Relaxed structures: Ga2Se2Te

In Ga2Se2Te, one Se atom in 16 was replaced by Ge or Br. All runs used one cell of 40 atoms, in which the atoms and the lattice relaxed.

Ge substituting for Se in Ga2Se2Te (I41md), 1 in 16, relaxed in r2SCAN:
40
Lattice="7.4703 -7.2426 -0.0373 -7.4703 -7.2426 -0.0373 -7.4703 -0.0555 -10.993" pbc="T T T"
Ga -7.47 -5.718 -10.959
Ga -7.47 -1.668 -11
Te -3.612 -10.851 -9.84
Te -3.859 -3.609 -9.803
Ge -7.47 -12.363 -8.859
Se -7.47 -9.632 -8.88
Se -7.47 -1.798 -8.558
Se -7.47 -5.49 -8.527
Ga -5.502 -11.191 -8.167
Ga -9.093 -3.643 -8.213
Ga -5.848 -3.643 -8.213
Ga -1.968 -3.949 -8.13
Te -11.196 -7.193 -7.092
Te -3.745 -7.193 -7.092
Se -1.842 -10.857 -5.831
Se -5.505 -10.815 -5.795
Se -5.628 -3.615 -5.794
Se -1.966 -3.573 -5.757
Ga -3.69 -12.473 -5.475
Ga -3.655 -9.206 -5.514
Ga -3.816 -1.963 -5.477
Ga -3.781 -5.231 -5.438
Te -7.47 -7.332 -4.359
Te 0 -7.119 -4.296
Se -3.684 -12.683 -3.071
Se -3.678 -9.042 -3.097
Se -3.793 -1.8 -3.059
Se -3.786 -5.441 -3.033
Ga -5.418 -7.301 -2.791
Ga 5.418 -7.301 -2.791
Ga -2.059 -7.197 -2.741
Ga 2.059 -7.197 -2.741
Te 0 -10.878 -1.994
Te 0 -3.654 -1.563
Se -5.64 -7.247 -0.392
Se 5.64 -7.247 -0.392
Ga 0 -8.995 -0.262
Se -1.823 -7.303 -0.322
Se 1.823 -7.303 -0.322
Ga 0 -12.78 -0.249

Ge substituting for Se in Ga2Se2Te (I41md), 1 in 16, relaxed in PBEsol:
40
Lattice="7.3989 -7.1411 -0.051 -7.3989 -7.1411 -0.051 -7.3989 -0.0761 -10.8715" pbc="T T T"
Ga -7.399 -5.678 -10.832
Te -3.567 -10.715 -9.794
Te -3.832 -3.573 -9.743
Ge -7.399 -12.302 -8.761
Se -7.399 -9.568 -8.802
Se -7.399 -1.75 -8.451
Se -7.399 -5.463 -8.403
Ga -5.428 -11.102 -8.099
Ga -9.006 -3.607 -8.123
Ga -5.792 -3.607 -8.123
Ga -1.971 -3.961 -8.048
Te -11.084 -7.055 -7.079
Te -3.714 -7.055 -7.079
Se -1.791 -10.694 -5.759
Se -5.483 -10.641 -5.74
Se -5.608 -3.553 -5.708
Se -1.916 -3.5 -5.689
Ga -3.613 -9.054 -5.488
Ga -3.659 -12.282 -5.425
Ga -3.74 -5.141 -5.374
Ga -3.786 -1.913 -5.437
Te -7.399 -7.225 -4.369
Te 0 -6.994 -4.278
Se -3.637 -8.945 -3.071
Se -3.641 -12.47 -3.023
Se -3.757 -5.329 -2.972
Se -3.762 -1.804 -3.02
Ga -5.368 -7.204 -2.781
Ga 5.368 -7.204 -2.781
Ga -2.041 -7.089 -2.708
Ga 2.041 -7.089 -2.708
Te 0 -10.747 -2.074
Te 0 -3.627 -1.594
Se -5.555 -7.161 -0.384
Se 5.555 -7.161 -0.384
Ga 0 -12.608 -0.288
Ga 0 -8.906 -0.299
Se -1.833 -7.229 -0.293
Se 1.833 -7.229 -0.293
Ga 0 -1.608 -0.017

Br substituting for Se in Ga2Se2Te (I41md), 1 in 16, relaxed in r2SCAN:
40
Lattice="7.3619 -7.3499 -0.0253 -7.3619 -7.3499 -0.0253 -7.3619 -0.037 -10.8375" pbc="T T T"
Ga -7.362 -5.735 -10.851
Ga -7.362 -1.702 -10.831
Te -3.664 -11.045 -9.778
Te -3.698 -3.695 -9.753
Br -7.362 -12.857 -8.502
Se -7.362 -9.201 -8.454
Se -7.362 -5.546 -8.428
Se -7.362 -1.874 -8.414
Ga -9.139 -10.852 -8.11
Ga -5.584 -10.852 -8.11
Ga -8.999 -3.715 -8.141
Ga -5.725 -3.715 -8.141
Te -11.055 -7.395 -7.034
Te -3.668 -7.395 -7.034
Se -5.507 -11.065 -5.722
Se -1.85 -11.072 -5.749
Se -5.512 -3.722 -5.724
Se -1.855 -3.715 -5.696
Ga -3.666 -12.723 -5.465
Ga -3.653 -9.408 -5.416
Ga -3.696 -5.373 -5.44
Ga -3.709 -2.058 -5.391
Te -7.362 -7.368 -4.306
Te 0 -7.373 -4.317
Se -3.677 -12.901 -3.048
Se -3.661 -9.218 -2.998
Se -3.685 -5.551 -3.022
Se -3.7 -1.868 -2.973
Ga -5.317 -7.398 -2.739
Ga -2.027 -7.371 -2.728
Ga 2.027 -7.371 -2.728
Ga 5.317 -7.398 -2.739
Te 0 -10.977 -1.668
Te 0 -3.669 -1.597
Se -5.517 -7.379 -0.307
Se 5.517 -7.379 -0.307
Se -1.838 -7.338 -0.304
Se 1.838 -7.338 -0.304
Ga 0 -13.107 -0.226
Ga 0 -8.966 -0.059

Br substituting for Se in Ga2Se2Te (I41md), 1 in 16, relaxed in PBEsol:
40
Lattice="7.2698 -7.2642 0.0036 -7.2698 -7.2642 0.0036 -7.2698 0.0054 -10.6543" pbc="T T T"
Ga -7.27 -1.63 -10.637
Te -3.616 -10.886 -9.629
Te -3.654 -3.622 -9.633
Br -7.27 -12.65 -8.311
Se -7.27 -8.996 -8.232
Se -7.27 -5.46 -8.241
Se -7.27 -1.77 -8.22
Ga -8.89 -3.62 -7.985
Ga -5.65 -3.62 -7.985
Ga -9.035 -10.657 -7.931
Ga -5.505 -10.657 -7.931
Te -10.886 -7.332 -6.941
Te -3.653 -7.332 -6.941
Se -5.483 -10.948 -5.552
Se -1.79 -10.927 -5.567
Se -5.48 -3.663 -5.571
Se -1.787 -3.684 -5.555
Ga -3.612 -12.576 -5.339
Ga -3.624 -9.303 -5.281
Ga -3.658 -5.312 -5.343
Ga -3.646 -2.039 -5.285
Te -7.27 -7.278 -4.265
Te 0 -7.335 -4.274
Se -3.639 -12.711 -2.92
Se -3.631 -9.135 -2.87
Se -3.63 -5.447 -2.923
Se -3.638 -1.871 -2.874
Ga -5.255 -7.291 -2.664
Ga -2.001 -7.284 -2.659
Ga 2.001 -7.284 -2.659
Ga 5.255 -7.291 -2.664
Te 0 -10.838 -1.675
Te 0 -3.615 -1.623
Ga 0 -12.929 -0.192
Se -5.42 -7.264 -0.231
Se 5.42 -7.264 -0.231
Se -1.847 -7.241 -0.238
Se 1.847 -7.241 -0.238
Ga 0 -8.857 -0.021
Ga 0 -5.614 -0.006
